Orthorhombic MgY3N from first principles

The starting structure is a calculated one from the Alexandria database (agm003107402).

Method
Our DFT code relaxed the cell in r2SCAN, with our DFT code's soft PAW datasets, plane waves to 500 eV, Gaussian smearing of 0.1 eV. A copy was also relaxed with the hybrid HSE06 (our DFT code).

Computing times, on virtual CPUs of a shared AMD EPYC server
Method | k-points | One run
r2SCAN (our DFT code) | 11×8×6 | 59 s on 1 CPU
r2SCAN (VASP) | 11×8×6 | not given
r2SCAN+SOC (our DFT code) | 11×8×6 | 1.7 min on 1 CPU
HSE06 (our DFT code) | 9×7×5 | 46 s on 4 CPUs
HSE12s (our DFT code) | 9×7×5 | 42 s on 4 CPUs
One run is the wall time to compute the 5-atom cell from scratch, at fixed geometry with those k-points, plus any analysis of its bands, orbitals and charges, which differs between methods.

The plasma energy is the unscreened one, from the bands' slopes on the Fermi surface, which was sampled on a fine grid of its own, and not on the k-mesh. It is not the plasmon's energy, which is shifted by transitions between bands. Among metals that have been measured, Drude fits to optical data mostly come within 10% of such values for simple and noble metals. They are up to about 40% lower for transition metals and their compounds, and lower still for strongly correlated ones. The mean over directions is a root mean square. The product ρλ of resistivity and mean free path follows from the Fermi surface alone, which was sampled on a fine grid of its own, and not on the k-mesh. It assumes one mean free path λ for all electrons, and gives neither ρ nor λ by itself. The smaller it is, the less resistivity a thin film's or wire's surfaces add. As a guide to real films it is rough: among metals that have been measured, fits to resistivity against thickness match it for some, and are larger for most, at times tenfold. The mean over directions is a harmonic one. HSE06 tends to make a metal's bands too wide and its moments too large, so a GGA is often nearer to measurement.

Properties
Property | r2SCAN | HSE06
Formation energy (eV/atom) | −0.778 | −0.728
Volume per atom (Å³) | 23.73 | 23.68
Drude plasma energy (mean over directions), in eV | 2.79 | n/a
Resistivity times mean free path, ρλ (mean over directions), in 10⁻¹⁶ Ω m² | 24.0 | n/a

It has no band gap in r2SCAN, and the states at the Fermi level are mainly Y d. It has none in HSE06 or HSE12s either.

Stability
At 0 K, r2SCAN finds no imaginary vibration at the zone centre.

Structure
The crystal is orthorhombic (Pmmm). Its primitive cell in extended XYZ format, in Å:
5
Lattice="3.5255 0 0 0 4.8113 0 0 0 6.9938" pbc="T T T"
N 0 2.406 0
Mg 0 0 3.497
Y 0 0 0
Y 1.763 2.406 1.664
Y 1.763 2.406 5.33